Relaxed structures: Pt9NiSi5

One point defect at a time was put into Pt9NiSi5: Si vacancy (site 1 of 3); Pt vacancy (site 1 of 5); H interstitial. The perfect cell has 30 atoms. Its lattice was held, and the atoms relaxed.

Pt9NiSi5 (I-4m2), relaxed in PBEsol:
{"group": "I-4m2", "cell": {"a": 3.922, "c": 29.248}, "sites": [["Ni", "2c", 0, 0.5, 0.25], ["Pt", "2d", 0, 0.5, 0.75], ["Pt", "4f", 0, 0.5, 0.051], ["Pt", "4f", 0, 0.5, 0.1531], ["Pt", "4f", 0, 0.5, 0.551], ["Pt", "4f", 0, 0.5, 0.6518], ["Si", "2a", 0, 0, 0], ["Si", "4e", 0, 0, 0.2031], ["Si", "4e", 0, 0, 0.3984]]}

Pt9NiSi5 (I-4m2), relaxed in r2SCAN:
{"group": "I-4m2", "cell": {"a": 3.935, "c": 29.337}, "sites": [["Ni", "2c", 0, 0.5, 0.25], ["Pt", "2d", 0, 0.5, 0.75], ["Pt", "4f", 0, 0.5, 0.051], ["Pt", "4f", 0, 0.5, 0.1532], ["Pt", "4f", 0, 0.5, 0.551], ["Pt", "4f", 0, 0.5, 0.6518], ["Si", "2a", 0, 0, 0], ["Si", "4e", 0, 0, 0.203], ["Si", "4e", 0, 0, 0.3984]]}

A neutral Si vacancy (site 1 of 3) in Pt9NiSi5 (I-4m2), 30-atom cell, relaxed in PBEsol:
29
Lattice="-5.5469 0 0 0 5.5469 0 0 -2.7735 -14.6238" pbc="T T T"
Pt -4.16 -1.387 -13.131
Pt -1.386 -1.386 -13.137
Pt -4.161 1.386 -13.137
Pt -1.387 1.387 -13.131
Si 0 0 -11.621
Si -2.773 2.773 -11.62
Pt -4.163 -1.385 -10.118
Pt -1.389 -1.389 -10.086
Pt -4.158 1.389 -10.086
Pt -1.384 1.385 -10.118
Si -2.773 0 -8.583
Si 0 2.773 -8.582
Ni -4.157 1.39 -7.258
Ni -1.39 4.157 -7.258
Pt -4.235 -1.311 -7.218
Pt -1.312 1.311 -7.218
Si -2.773 2.773 -5.94
Pt -4.185 1.362 -4.564
Pt -1.362 4.185 -4.564
Pt -1.358 1.358 -4.495
Pt -4.189 4.189 -4.495
Si -2.773 0 -3.08
Si 0 2.773 -3.08
Pt -4.161 1.386 -1.552
Pt -1.386 4.161 -1.552
Pt -1.387 1.388 -1.55
Pt -4.16 4.159 -1.55
Si 0 0 -0.036
Si -2.773 2.773 -0.035

A neutral Si vacancy (site 1 of 3) in Pt9NiSi5 (I-4m2), 30-atom cell, relaxed in r2SCAN:
29
Lattice="-5.5652 0 0 0 5.5652 0 0 -2.7826 -14.6686" pbc="T T T"
Pt -4.174 -1.392 -13.172
Pt -1.39 -1.391 -13.176
Pt -4.175 1.391 -13.176
Pt -1.391 1.392 -13.172
Si 0 0 -11.66
Si -2.783 2.783 -11.658
Pt -4.176 -1.39 -10.157
Pt -1.389 1.39 -10.157
Pt -1.393 -1.393 -10.116
Pt -4.172 1.393 -10.116
Si -2.783 0 -8.616
Si 0 2.783 -8.615
Pt -4.23 -1.334 -7.253
Pt -1.335 1.334 -7.253
Ni -4.175 1.389 -7.28
Ni -1.39 4.176 -7.28
Si -2.783 2.783 -5.947
Pt -4.194 1.371 -4.57
Pt -1.372 4.194 -4.57
Pt -1.361 1.361 -4.506
Pt -4.204 4.204 -4.506
Si -2.783 0 -3.086
Si 0 2.783 -3.087
Pt -4.174 1.391 -1.552
Pt -1.392 1.392 -1.551
Pt -4.173 4.173 -1.551
Pt -1.391 4.174 -1.552
Si 0 0 -0.035
Si -2.783 2.783 -0.034

A neutral Pt vacancy (site 1 of 5) in Pt9NiSi5 (I-4m2), 30-atom cell, relaxed in PBEsol:
29
Lattice="-5.5469 0 0 0 5.5469 0 0 -2.7735 -14.6238" pbc="T T T"
Pt -4.16 -1.387 -13.154
Pt -1.387 -1.387 -13.151
Pt -1.387 1.387 -13.157
Pt -4.16 1.387 -13.138
Si -0.013 0.001 -11.653
Si -2.761 2.773 -11.653
Pt -4.16 -1.387 -10.195
Pt -1.387 1.387 -10.16
Pt -1.387 -1.387 -10.116
Pt -4.16 1.387 -10.133
Si -2.779 -0.003 -8.656
Si -5.542 2.776 -8.656
Ni -4.16 1.387 -7.276
Pt -1.387 1.387 -7.277
Pt -4.16 4.16 -7.269
Ni -1.387 4.16 -7.266
Si -5.519 -0.028 -5.898
Si -2.802 2.801 -5.898
Pt -4.16 1.387 -4.472
Pt -1.387 4.16 -4.475
Pt -1.387 1.387 -4.439
Si -2.807 -0.032 -3.017
Si -5.514 2.805 -3.017
Pt -4.16 1.387 -1.518
Pt -1.387 1.387 -1.538
Pt -4.16 4.16 -1.53
Pt -1.387 4.16 -1.529
Si -0.004 0.001 -0.027
Si -2.769 2.772 -0.027

A neutral Pt vacancy (site 1 of 5) in Pt9NiSi5 (I-4m2), 30-atom cell, relaxed in r2SCAN:
29
Lattice="-5.5652 0 0 0 5.5652 0 0 -2.7826 -14.6686" pbc="T T T"
Pt -4.174 -1.391 -13.192
Pt -1.391 -1.391 -13.187
Pt -4.174 1.391 -13.178
Pt -1.391 1.391 -13.197
Si -0.013 0 -11.689
Si -2.77 2.782 -11.689
Pt -4.174 -1.391 -10.226
Pt -4.174 1.391 -10.163
Pt -1.391 1.391 -10.199
Pt -1.391 -1.391 -10.143
Si -2.792 -0.006 -8.687
Si -5.556 2.789 -8.687
Ni -4.174 1.391 -7.302
Pt -1.391 1.391 -7.315
Pt -4.174 4.174 -7.278
Ni -1.391 4.174 -7.291
Si -5.548 -0.017 -5.924
Si -2.8 2.799 -5.924
Pt -4.174 1.391 -4.488
Pt -1.391 1.391 -4.455
Pt -1.391 4.174 -4.49
Si -2.801 -0.016 -3.015
Si -5.547 2.799 -3.015
Pt -4.174 4.174 -1.552
Pt -4.174 1.391 -1.519
Pt -1.391 1.391 -1.527
Pt -1.391 4.174 -1.531
Si 0 -0.002 -0.024
Si -2.783 2.785 -0.024

A neutral H interstitial in Pt9NiSi5 (I-4m2), 30-atom cell, relaxed in PBEsol:
31
Lattice="-5.5469 0 0 0 5.5469 0 0 -2.7735 -14.6238" pbc="T T T"
Pt -4.156 1.406 -13.152
Pt -4.176 -1.371 -13.134
Pt -1.406 -1.39 -13.148
Pt -1.374 1.375 -13.079
Si -5.546 -0.002 -11.65
Si -2.804 2.805 -11.65
Pt -4.177 -1.37 -10.186
Pt -1.404 -1.365 -10.155
Pt -4.182 1.404 -10.16
Pt -1.41 1.41 -10.197
Si -2.792 0.021 -8.707
Si -0.02 2.791 -8.707
Pt -4.18 -1.367 -7.357
Ni -1.406 -1.367 -7.358
Ni -4.18 1.407 -7.363
Pt -1.407 1.406 -7.362
Si -0.024 0.016 -6.013
Si -2.789 2.798 -6.013
Pt -4.179 1.406 -4.577
Pt -1.41 4.184 -4.562
Pt -1.405 1.41 -4.525
Pt -4.183 4.179 -4.519
Si -2.807 0.034 -3.072
Si -0.001 2.775 -3.069
Pt -4.178 1.405 -1.587
Pt -1.408 1.388 -1.577
Pt -4.16 4.181 -1.571
Pt -1.381 4.156 -1.637
Si -5.525 0.07 -0.05
Si -2.841 2.747 -0.05
H -0.905 3.672 -0.037
